Crystal record: Pt6ZnGe (I-42m)

Pt6ZnGe was built from Pt6GaGe (I-42m) by replacing Ga by Zn.

Method
Structure relaxed by r2SCAN in our DFT code. Relaxed separately: the hybrid HSE06 (our DFT code), the machine-learned potential PET-MAD-S 1.6 and the hybrid HISS (our DFT code).

Computing times, on virtual CPUs of a shared AMD EPYC server
Method | k-points | One run
r2SCAN (our DFT code) | 10×10×10 | 2.3 min on 1 CPU
HSE06 (our DFT code) | 8×8×8 | 62 s on 12 CPUs
HISS (our DFT code) | 8×8×8 | 62 s on 12 CPUs
PET-MAD-S 1.6 | n/a | under 1 s on 1 CPU
One run is the wall time to compute the 8-atom cell from scratch, at fixed geometry with those k-points, plus any analysis of its bands, orbitals and charges, which differs between methods.

HSE06 tends to make a metal's bands too wide and its moments too large, so a GGA is often nearer to measurement. HISS tends to make a metal's bands too wide and its moments too large, so a GGA is often nearer to measurement. HISS is a doubly range-separated hybrid on PBE, with exact exchange only at middle range. The density of states is a broadened average over interpolated bands, and can be 20% or more from the value at the Fermi level itself.

Structure
The crystal is tetragonal (I-42m). Its primitive cell in extended XYZ format, in Å:
8
Lattice="-2.7543 2.7543 3.9547 2.7543 -2.7543 3.9547 2.7543 2.7543 -3.9547" pbc="T T T"
Zn 0 0 0
Ge 0 0 3.955
Pt 2.754 0 0
Pt 0 2.754 0
Pt 1.146 -1.146 2.047
Pt 1.608 1.608 1.908
Pt -1.146 1.146 2.047
Pt 1.146 1.146 5.863

Stability
At 0 K, PET-MAD-S 1.6 finds a vibration that is very soft or unstable.

Properties
Property | r2SCAN | HSE06 | PET-MAD-S 1.6 | HISS
Formation energy (eV/atom) | −0.346 | −0.456 | −0.333 | n/a
Volume per atom (Å³) | 15.00 | 14.89 | 15.04 | 14.73
Density of states at E_F (states/eV per atom) | 0.55 | 0.45 | n/a | 0.42

It has no band gap in r2SCAN, and the states at the Fermi level are mainly Pt d. It has none in HSE06 or HISS either. VdW-DF2 in the program VASP disagrees on the volume per atom, giving 17.14 Å³.